Relaxed structures: BaZnGa

Films of BaZnGa with (010) faces were cut to different thicknesses. Each has the bulk's composition, and bare surfaces. Indices refer to the conventional cell of the ordered crystal (Pnma). The in-plane lattice was held at the bulk's, and all atoms relaxed.

BaZnGa (Pnma), relaxed in PBEsol:
{"group": "Pnma", "cell": {"a": 8.102, "b": 4.878, "c": 7.374}, "sites": [["Ba", "4c", 0.0037, 0.25, 0.1796], ["Ga", "4c", 0.1705, 0.25, 0.5932], ["Zn", "4c", 0.1675, 0.75, 0.4091]]}

The (010) surface of BaZnGa (Pnma), 7.3 Å film, relaxed in r2SCAN:
18
Lattice="7.5636 0 0 0 8.1899 0 0 0 17.8732" pbc="T T F"
Ba 6.229 0.039 6.133
Ba 5.117 4.134 6.133
Ga 0.649 2.816 6.513
Ga 3.133 6.911 6.513
Zn 2.896 1.339 6.625
Zn 0.886 5.434 6.625
Ga 4.579 1.218 8.937
Zn 6.724 2.699 8.937
Ba 2.605 4.014 8.937
Ga 6.767 5.313 8.937
Zn 4.621 6.794 8.937
Ba 1.177 8.109 8.937
Zn 2.896 1.339 11.248
Zn 0.886 5.434 11.248
Ga 0.649 2.816 11.36
Ga 3.133 6.911 11.36
Ba 6.229 0.039 11.74
Ba 5.117 4.134 11.74

The (010) surface of BaZnGa (Pnma), 7.3 Å film, relaxed in PBEsol:
18
Lattice="7.3644 0 0 0 8.1026 0 0 0 17.8732" pbc="T T F"
Ba 6.072 0.035 6.176
Ba 4.975 4.086 6.176
Ga 0.639 2.77 6.562
Ga 3.043 6.821 6.562
Zn 2.867 1.34 6.663
Zn 0.815 5.392 6.663
Ga 4.451 1.215 8.937
Zn 6.57 2.657 8.937
Ba 2.52 3.981 8.937
Ga 6.596 5.267 8.937
Zn 4.476 6.709 8.937
Ba 1.163 8.032 8.937
Zn 2.867 1.34 11.21
Zn 0.815 5.392 11.21
Ga 0.639 2.77 11.311
Ga 3.043 6.821 11.311
Ba 6.072 0.035 11.697
Ba 4.975 4.086 11.697

The (010) surface of BaZnGa (Pnma), 9.7 Å film, relaxed in r2SCAN:
24
Lattice="7.5636 0 0 0 8.1899 0 0 0 20.3097" pbc="T T F"
Ba 6.943 0.666 5.673
Ba 4.402 4.761 5.673
Ga 0.604 3.952 6.066
Ga 3.177 8.047 6.066
Zn 2.346 2.195 6.72
Zn 1.436 6.29 6.72
Zn 6.465 3.218 7.714
Zn 4.881 7.313 7.714
Ga 4.434 1.769 8.186
Ga 6.912 5.864 8.186
Ba 1.724 0.244 9.443
Ba 2.058 4.339 9.443
Ba 5.506 3.851 10.866
Ba 5.84 7.946 10.866
Ga 0.652 2.326 12.124
Ga 3.13 6.42 12.124
Zn 2.683 0.877 12.596
Zn 1.099 4.972 12.596
Zn 6.128 1.9 13.59
Zn 5.217 5.995 13.59
Ga 4.386 0.143 14.244
Ga 6.959 4.237 14.244
Ba 3.161 3.429 14.637
Ba 0.62 7.524 14.637

The (010) surface of BaZnGa (Pnma), 9.7 Å film, relaxed in PBEsol:
24
Lattice="7.3644 0 0 0 8.1026 0 0 0 20.3097" pbc="T T F"
Ba 6.664 0.526 5.812
Ba 4.383 4.578 5.812
Ga 0.568 3.756 6.119
Ga 3.114 7.807 6.119
Zn 2.333 2.043 6.698
Zn 1.349 6.094 6.698
Zn 6.401 3.033 7.976
Zn 4.645 7.085 7.976
Ga 4.327 1.623 8.32
Ga 6.719 5.674 8.32
Ba 1.568 0.176 9.36
Ba 2.114 4.227 9.36
Ba 5.251 3.876 10.95
Ba 5.796 7.927 10.95
Ga 0.645 2.428 11.99
Ga 3.037 6.48 11.99
Zn 2.719 1.018 12.334
Zn 0.963 5.069 12.334
Zn 6.015 2.009 13.612
Zn 5.031 6.06 13.612
Ga 4.25 0.296 14.191
Ga 6.796 4.347 14.191
Ba 2.982 3.525 14.497
Ba 0.701 7.576 14.497
